Crystal record: In3PNSb (Imm2)

In3PNSb was modelled from Ga3PAsSb (Imm2; itself made from GaP by substitution) by replacing As by N, then replacing Ga by In.

VASP relaxed the cell in PBE, with PBE PAW potentials (N, P, In_d, Sb), a 520 eV cutoff, Gaussian smearing of 0.1 eV. A copy was also relaxed with the machine-learned potential MACE-MPA-0.

Computing times, on virtual CPUs of a shared server
Method | k-points | One run
PBE (VASP) | 10×10×10 | 3.8 min on 4 CPUs
MACE-MPA-0 | n/a | under 1 s on 1 CPU
One run is the wall time to compute the 6-atom cell from scratch, at fixed geometry with those k-points, plus any analysis of its bands, orbitals and charges, which differs between methods.

The density of states is a broadened average over interpolated bands, and can be 20% or more from the value at the Fermi level itself. The formation energy's elemental references include orthorhombic P.

Property | Method and value
Formation energy (eV/atom) | PBE gives 0.122, MACE-MPA-0 gives 0.062
Volume per atom (Å³) | PBE gives 25.33, MACE-MPA-0 gives 25.06
Bulk modulus (GPa) | MACE-MPA-0 gives 66
Density of states at E_F (states/eV per atom) | PBE gives 0.25

It has no band gap in PBE.

At 0 K, MACE-MPA-0 finds no imaginary vibration in a supercell of 24 atoms. In PBE it is unstable against its elements.

data_In3PNSb
_symmetry_space_group_name_H-M 'Imm2'
_symmetry_Int_Tables_number 44
_cell_length_a 4.039
_cell_length_b 4.197
_cell_length_c 17.933
_cell_angle_alpha 90
_cell_angle_beta 90
_cell_angle_gamma 90
loop_
_atom_site_label
_atom_site_fract_x
_atom_site_fract_y
_atom_site_fract_z
P1 0.5 0 0.4334
In1 0 0 0.0167
In2 0 0 0.3466
In3 0 0 0.6324
N1 0.5 0 0.0766
Sb1 0 0.5 0.2443